Relaxed structures: CrCo7

One point defect at a time was put into CrCo7: Co vacancy (site 2 of 3); Co vacancy (site 3 of 3). The perfect cell has 24 atoms. Its lattice was held, and the atoms relaxed.

A neutral Co vacancy (site 2 of 3) in CrCo7 (P-6m2), 24-atom cell, spin-polarized, relaxed in PBEsol (doubtful):
23
Lattice="4.9265 0 3.9259 -2.4633 4.2665 3.9259 -2.4633 -4.2665 3.9259" pbc="T T T"
Cr -2.446 -4.239 3.931
Co 1.232 -2.127 3.938
Co -2.466 -0.002 3.932
Cr -0.015 -0.028 3.92
Co 2.45 -0.012 3.932
Co 1.217 2.124 3.928
Co -1.228 2.151 3.92
Co -1.218 -3.532 5.868
Co 1.223 -3.548 5.885
Co -2.439 -1.439 5.856
Co -0.021 -1.444 5.874
Co 2.49 -1.434 5.922
Co -3.687 0.74 5.903
Co -1.242 0.714 5.893
Co 1.239 0.714 5.894
Co 3.692 0.713 5.889
Co -2.477 2.82 5.909
Co 0.001 2.844 5.889
Co 2.464 2.837 5.883
Co 1.232 -2.13 7.845
Co -2.469 -0.004 7.84
Co 1.232 2.15 7.849
Cr 0.009 -0.005 7.852

A neutral Co vacancy (site 3 of 3) in CrCo7 (P-6m2), 24-atom cell, spin-polarized, relaxed in PBEsol (doubtful):
23
Lattice="4.9265 0 3.9259 -2.4633 4.2665 3.9259 -2.4633 -4.2665 3.9259" pbc="T T T"
Co -1.228 -2.136 3.928
Cr -0.009 0.005 3.926
Co 2.479 0.008 3.916
Co -1.226 2.138 3.927
Co -1.215 -3.554 5.878
Co -2.472 -1.417 5.889
Co 0.007 -1.437 5.9
Co 2.45 -1.445 5.883
Co -3.683 0.714 5.895
Co -1.236 0.717 5.883
Co 1.238 0.7 5.893
Co 3.687 0.712 5.894
Co -2.45 2.845 5.885
Co 2.467 2.832 5.882
Co 0.013 2.867 5.895
Cr 2.423 -4.246 7.817
Co 1.24 -2.158 7.837
Co -1.227 -2.135 7.85
Co -2.438 0.006 7.867
Cr -0.038 0.025 7.886
Co 2.462 -0.007 7.851
Co -1.231 2.115 7.862
Co 1.226 2.137 7.852

A neutral Co vacancy (site 3 of 3) in CrCo7 (P-6m2), 24-atom cell, spin-polarized, relaxed in r2SCAN (doubtful):
23
Lattice="5.0026 0 4.0083 -2.5013 4.3324 4.0083 -2.5013 -4.3324 4.0083" pbc="T T T"
Co 2.397 0.108 3.897
Co -1.334 -2.086 4.013
Cr -0.073 0.042 4.008
Co -2.492 0.06 4.009
Co -1.298 2.128 4.007
Co 1.139 2.198 4.003
Co 1.105 -2.13 4.119
Co 3.807 0.405 5.829
Co -1.299 -3.466 5.89
Co -2.162 3.085 5.935
Co 2.493 -1.722 5.999
Co -2.744 -1.304 6.012
Co -3.204 1.056 6.034
Co 2.486 2.247 5.991
Co 0.237 3.034 6.026
Co -0.149 -1.474 6.135
Co 1.25 0.33 6.09
Co -0.949 0.832 6.196
Co 1.193 -2.071 7.957
Co 1.164 2.216 8.017
Co -2.612 0.003 8.076
Cr -0.096 0.062 8.6
Cr -0.101 0.052 11.442
